Crystal record: Ag2CuSn (Amm2)

Ag2CuSn was modelled from Ag2InSn (Amm2) by replacing In by Cu.

PBEsol: plane-wave DFT (our DFT code), gave the structure
SevenNet-l3i5: machine-learned potential, relaxed for itself

Computing times, on virtual CPUs of a shared AMD EPYC server
Method | k-points | One run
PBEsol (our DFT code) | 8×10×10 | 49 s on 1 CPU
r2SCAN (VASP) | 8×10×10 | not given
HSE06 (our DFT code) | 7×8×8 | 54 s on 4 CPUs
SevenNet-l3i5 | n/a | under 1 s on 1 CPU
One run is the wall time to compute the 4-atom cell from scratch, at fixed geometry with those k-points, plus any analysis of its bands, orbitals and charges, which differs between methods.

The cell's proportions changed by 28% as it relaxed. A machine-learned potential finds that this structure, once disturbed, distorts and gains at least 92 meV per atom. The plasma energy is the unscreened one, from the bands' slopes on the Fermi surface, which was sampled on a fine grid of its own, and not on the k-mesh. It is not the plasmon's energy, which is shifted by transitions between bands. Among metals that have been measured, Drude fits to optical data mostly come within 10% of such values for simple and noble metals. They are up to about 40% lower for transition metals and their compounds, and lower still for strongly correlated ones. The mean over directions is a root mean square. The product ρλ of resistivity and mean free path follows from the Fermi surface alone, which was sampled on a fine grid of its own, and not on the k-mesh. It assumes one mean free path λ for all electrons, and gives neither ρ nor λ by itself. The smaller it is, the less resistivity a thin film's or wire's surfaces add. As a guide to real films it is rough: among metals that have been measured, fits to resistivity against thickness match it for some, and are larger for most, at times tenfold. The mean over directions is a harmonic one.

data_Ag2CuSn
_symmetry_space_group_name_H-M 'Amm2'
_symmetry_Int_Tables_number 38
_cell_length_a 4.402
_cell_length_b 2.906
_cell_length_c 10.969
_cell_angle_alpha 90
_cell_angle_beta 90
_cell_angle_gamma 90
loop_
_atom_site_label
_atom_site_fract_x
_atom_site_fract_y
_atom_site_fract_z
Ag1 0 0 0.0157
Ag2 0.5 0 0.1616
Cu1 0 0 0.7415
Sn1 0.5 0 0.4052

At 0 K, PBEsol finds it unstable, with imaginary vibration at the zone centre (down to 34i cm⁻¹). In PBEsol it is unstable against its elements.

Property | PBEsol | SevenNet-l3i5
Formation energy (eV/atom) | 0.155 | 0.163
Volume per atom (Å³) | 17.54 | 18.99
Drude plasma energy (mean over directions), in eV | 7.23 | n/a
Resistivity times mean free path, ρλ (mean over directions), in 10⁻¹⁶ Ω m² | 10.8 | n/a

It has no band gap in PBEsol.